Relaxed structures: WGeSi

Films of WGeSi with (001) faces were cut to different thicknesses. Each has the bulk's composition, and bare surfaces. Indices refer to the conventional cell of the ordered crystal (Cmcm). On the tetragonal axes of the simpler crystal in which Si and Ge aren't told apart, (001) is of the type {110}. The in-plane lattice was held at the bulk's, and all atoms relaxed.

WGeSi (Cmcm), relaxed in PBE (VASP):
{"group": "Cmcm", "cell": {"a": 4.654, "b": 8.073, "c": 4.647}, "sites": [["Ge", "4c", 0, 0.4148, 0.75], ["Si", "4c", 0, 0.0865, 0.75], ["W", "4c", 0, 0.2448, 0.25]]}

The (001) surface of WGeSi (Cmcm), 4.6 Å film, relaxed in PBE (VASP):
6
Lattice="4.6593 -0.001 0 -2.3235 4.0324 0 0 0 15.3237" pbc="T T F"
Ge 2.92 1.683 5.874
Si 0.378 0.218 6.501
W 0.485 2.965 6.957
W 1.851 1.066 8.367
Si 1.958 3.814 8.823
Ge -0.585 2.349 9.45

The (001) surface of WGeSi (Cmcm), 7.0 Å film, relaxed in PBE (VASP):
9
Lattice="4.6593 -0.001 0 -2.3235 4.0324 0 0 0 17.6474" pbc="T T F"
Ge 2.816 1.623 6.175
Si 0.628 0.362 6.592
W 0.634 3.051 6.691
W 1.799 1.036 8.824
Ge -0.584 2.349 8.824
Si 1.764 3.702 8.824
W 0.634 3.051 10.956
Si 0.628 0.362 11.056
Ge 2.816 1.623 11.472

The (001) surface of WGeSi (Cmcm), 9.3 Å film, relaxed in PBE (VASP):
12
Lattice="4.6593 -0.001 0 -2.3235 4.0324 0 0 0 19.9711" pbc="T T F"
Ge 2.829 1.63 6.185
Si 0.631 0.364 6.568
W 0.621 3.044 6.647
Ge -0.606 2.337 8.761
Si 1.731 3.683 8.828
W 1.735 1 8.868
Si 0.605 0.349 11.143
W 0.601 3.032 11.103
Ge 2.942 1.695 11.21
W 1.715 0.988 13.324
Si 1.705 3.668 13.403
Ge -0.493 2.401 13.786

The (001) surface of WGeSi (Cmcm), 11.6 Å film, relaxed in PBE (VASP):
15
Lattice="4.6593 -0.001 0 -2.3235 4.0324 0 0 0 22.2948" pbc="T T F"
Ge 2.842 1.638 6.191
Si 0.641 0.37 6.576
W 0.628 3.048 6.647
Ge -0.594 2.344 8.76
Si 1.737 3.687 8.814
W 1.734 0.999 8.88
Si 0.611 0.352 11.147
Ge 2.931 1.689 11.147
W 0.622 3.044 11.147
W 1.734 0.999 13.415
Ge -0.594 2.344 13.535
Si 1.737 3.687 13.48
W 0.628 3.048 15.647
Si 0.641 0.37 15.719
Ge 2.842 1.638 16.103
